Relaxed structures: Ga2AsP

A uniaxial stress strained Ga2AsP along [001]. Positive strain is tensile. Indices refer to the conventional cell of the ordered crystal (Cm). On the hexagonal axes of the simpler crystal in which As and P aren't told apart, [001] is of the type <0001>. The atoms and the rest of the lattice relaxed, so that the only stress is the imposed one.

Ga2AsP (Cm), -2% uniaxial strain along [001], relaxed in PBEsol (VASP):
{"group": "Cm", "cell": {"a": 6.792, "b": 11.766, "c": 6.312, "beta": 90.0}, "sites": [["As", "2a", 0.1689, 0.5, 0.6242], ["As", "4b", 0.499, 0.168, 0.1248], ["Ga", "2a", 0.009, 0, 0.4955], ["Ga", "2a", 0.1763, 0.5, 0.0079], ["Ga", "4b", 0.1624, 0.162, 0.9946], ["Ga", "4b", 0.4949, 0.1714, 0.5087], ["P", "2a", 0.0032, 0, 0.1243], ["P", "4b", 0.165, 0.1653, 0.6239]]}

Ga2AsP (Cm), -1% uniaxial strain along [001], relaxed in PBEsol (VASP):
{"group": "Cm", "cell": {"a": 6.78, "b": 11.745, "c": 6.377, "beta": 90.0}, "sites": [["As", "2a", 0.169, 0.5, 0.6253], ["As", "4b", 0.4989, 0.168, 0.1257], ["Ga", "2a", 0.009, 0, 0.4946], ["Ga", "2a", 0.1762, 0.5, 0.0071], ["Ga", "4b", 0.1624, 0.1621, 0.9937], ["Ga", "4b", 0.4949, 0.1713, 0.5078], ["P", "2a", 0.0032, 0, 0.1251], ["P", "4b", 0.1649, 0.1653, 0.6248]]}

Ga2AsP (Cm), +1% uniaxial strain along [001], relaxed in PBEsol (VASP):
{"group": "Cm", "cell": {"a": 6.758, "b": 11.706, "c": 6.505, "beta": 90.0}, "sites": [["As", "2a", 0.1691, 0.5, 0.627], ["As", "4b", 0.4988, 0.1681, 0.1273], ["Ga", "2a", 0.0089, 0, 0.4931], ["Ga", "2a", 0.1762, 0.5, 0.0055], ["Ga", "4b", 0.1624, 0.1621, 0.9922], ["Ga", "4b", 0.495, 0.1713, 0.5062], ["P", "2a", 0.0034, 0, 0.1264], ["P", "4b", 0.1649, 0.1652, 0.6263]]}

Ga2AsP (Cm), +2% uniaxial strain along [001], relaxed in PBEsol (VASP):
{"group": "Cm", "cell": {"a": 6.748, "b": 11.688, "c": 6.57, "beta": 90.0}, "sites": [["As", "2a", 0.1692, 0.5, 0.6278], ["As", "4b", 0.4988, 0.1681, 0.1279], ["Ga", "2a", 0.0089, 0, 0.4924], ["Ga", "2a", 0.1762, 0.5, 0.0049], ["Ga", "4b", 0.1624, 0.1621, 0.9915], ["Ga", "4b", 0.495, 0.1713, 0.5056], ["P", "2a", 0.0034, 0, 0.127], ["P", "4b", 0.1649, 0.1652, 0.6269]]}

Ga2AsP (Cm), +2% uniaxial strain along [001], other dimensions held, relaxed in PBEsol (VASP):
{"group": "Cm", "cell": {"a": 6.769, "b": 11.725, "c": 6.57, "beta": 90.0}, "sites": [["As", "2a", 0.1692, 0.5, 0.6276], ["As", "4b", 0.4988, 0.1681, 0.1277], ["Ga", "2a", 0.009, 0, 0.4927], ["Ga", "2a", 0.1762, 0.5, 0.0051], ["Ga", "4b", 0.1624, 0.1621, 0.9918], ["Ga", "4b", 0.495, 0.1713, 0.5058], ["P", "2a", 0.0034, 0, 0.1268], ["P", "4b", 0.1649, 0.1652, 0.6267]]}
